Relaxed structures: NaLiSn2Br6

In NaLiSn2Br6, every Na atom was replaced by K or Ag. Each began in the structure of NaLiSn2Br6, and the atoms and the lattice relaxed within its symmetry.

KLiSn2Br6 (R3), unstable to distortion according to a learned potential, relaxed in PBEsol:
{"group": "R3", "cell": {"a": 7.483, "c": 20.051}, "sites": [["Br", "9b", 0.001, 0.3529, 0.768], ["Br", "9b", 0.0731, 0.7096, 0.2633], ["K", "3a", 0, 0, 0.9873], ["Li", "3a", 0, 0, 0.507], ["Sn", "3a", 0, 0, 0.1856], ["Sn", "3a", 0, 0, 0.697]]}

KLiSn2Br6 (R3), unstable to distortion according to a learned potential, relaxed in r2SCAN+D3(BJ)-ATM:
{"group": "R3", "cell": {"a": 7.619, "c": 19.9}, "sites": [["Br", "9b", 0.0054, 0.3766, 0.7681], ["Br", "9b", 0.073, 0.7015, 0.2673], ["K", "3a", 0, 0, 0.9847], ["Li", "3a", 0, 0, 0.5035], ["Sn", "3a", 0, 0, 0.1827], ["Sn", "3a", 0, 0, 0.6935]]}

AgLiSn2Br6 (R3), relaxed in PBEsol:
{"group": "R3", "cell": {"a": 7.267, "c": 19.26}, "sites": [["Ag", "3a", 0, 0, 0], ["Br", "9b", 0.0051, 0.3847, 0.7645], ["Br", "9b", 0.0212, 0.6328, 0.2631], ["Li", "3a", 0, 0, 0.5032], ["Sn", "3a", 0, 0, 0.1907], ["Sn", "3a", 0, 0, 0.6939]]}

AgLiSn2Br6 (R3), relaxed in r2SCAN+D3(BJ)-ATM:
{"group": "R3", "cell": {"a": 7.387, "c": 19.337}, "sites": [["Ag", "3a", 0, 0, 0.998], ["Br", "9b", 0.0058, 0.394, 0.7661], ["Br", "9b", 0.0252, 0.6286, 0.2643], ["Li", "3a", 0, 0, 0.5015], ["Sn", "3a", 0, 0, 0.1883], ["Sn", "3a", 0, 0, 0.6917]]}

AgLiSn2Br6 (R3), held on the lattice of NaLiSn2Br6, relaxed in r2SCAN:
{"group": "R3", "cell": {"a": 7.493, "c": 20.028}, "sites": [["Ag", "3a", 0, 0, 0.9997], ["Br", "9b", 0.0733, 0.3426, 0.5655], ["Br", "9b", 0.0737, 0.7172, 0.0678], ["Li", "3a", 0, 0, 0.4991], ["Sn", "3a", 0, 0, 0.3149], ["Sn", "3a", 0, 0, 0.8159]]}

AgLiSn2Br6 (R3), held on the lattice of NaLiSn2Br6, relaxed in PBEsol:
{"group": "R3", "cell": {"a": 7.328, "c": 19.549}, "sites": [["Ag", "3a", 0, 0, 0.0003], ["Br", "9b", 0.0546, 0.342, 0.568], ["Br", "9b", 0.057, 0.7021, 0.0692], ["Li", "3a", 0, 0, 0.4977], ["Sn", "3a", 0, 0, 0.3086], ["Sn", "3a", 0, 0, 0.8112]]}

AgLiSn2Br6 (R3), held on the lattice of NaLiSn2Br6, relaxed in r2SCAN+D3(BJ)-ATM:
{"group": "R3", "cell": {"a": 7.411, "c": 19.593}, "sites": [["Ag", "3a", 0, 0, 0.0011], ["Br", "9b", 0.0635, 0.3402, 0.5666], ["Br", "9b", 0.0654, 0.7077, 0.0686], ["Li", "3a", 0, 0, 0.4987], ["Sn", "3a", 0, 0, 0.3106], ["Sn", "3a", 0, 0, 0.8132]]}
